Computed properties of LaZn2InGe (Imm2)

This crystal was derived from LaZn2GaGe (Imm2) by replacing Ga by In.

How was it computed?
Our DFT code relaxed the cell in r2SCAN, with our DFT code's soft PAW datasets, plane waves to 500 eV, Gaussian smearing of 0.1 eV. A copy was also relaxed with PBEsol (our DFT code).

Computing times, on virtual CPUs of a shared AMD EPYC server
Method | k-points | One run
r2SCAN (our DFT code) | 9×9×9 | 90 s on 1 CPU
PBEsol (our DFT code) | 9×9×9 | 49 s on 1 CPU
rSCAN (GPAW) | 9×9×9 | not given
HSE06 (our DFT code) | 7×7×7 | 1.9 min on 4 CPUs
One run is the wall time to compute the 5-atom cell from scratch, at fixed geometry with those k-points, plus any analysis of its bands, orbitals and charges, which differs between methods.

The plasma energy is the unscreened one, from the bands' slopes on the Fermi surface, which was sampled on a fine grid of its own, and not on the k-mesh. It is not the plasmon's energy, which is shifted by transitions between bands. Among metals that have been measured, Drude fits to optical data mostly come within 10% of such values for simple and noble metals. They are up to about 40% lower for transition metals and their compounds, and lower still for strongly correlated ones. The mean over directions is a root mean square. The product ρλ of resistivity and mean free path follows from the Fermi surface alone, which was sampled on a fine grid of its own, and not on the k-mesh. It assumes one mean free path λ for all electrons, and gives neither ρ nor λ by itself. The smaller it is, the less resistivity a thin film's or wire's surfaces add. As a guide to real films it is rough: among metals that have been measured, fits to resistivity against thickness match it for some, and are larger for most, at times tenfold. The mean over directions is a harmonic one.

Where are the atoms?
The crystal is orthorhombic (Imm2). Its primitive cell in extended XYZ format, in Å:
5
Lattice="-4.4221 0 0 0 4.3462 0 2.2111 -2.1731 -5.5255" pbc="T T T"
Zn -2.211 2.173 -1.371
Zn -2.211 0 -2.739
In 0 2.173 -2.76
Ge 0 0 -4.466
La -2.211 2.173 -5.504

What does the calculation predict?
Method | Formation energy (eV/atom) | Volume per atom (Å³) | Drude plasma energy (mean over directions), in eV | Resistivity times mean free path, ρλ (mean over directions), in 10⁻¹⁶ Ω m²
r2SCAN | −0.476 | 21.24 | 3.25 | 28.9
PBEsol | −0.430 | 20.59 | 3.59 | 20.8

It has no band gap in r2SCAN. It has none in HSE06 either.

What is known of its stability?
At 0 K, PBEsol finds it unstable against strain.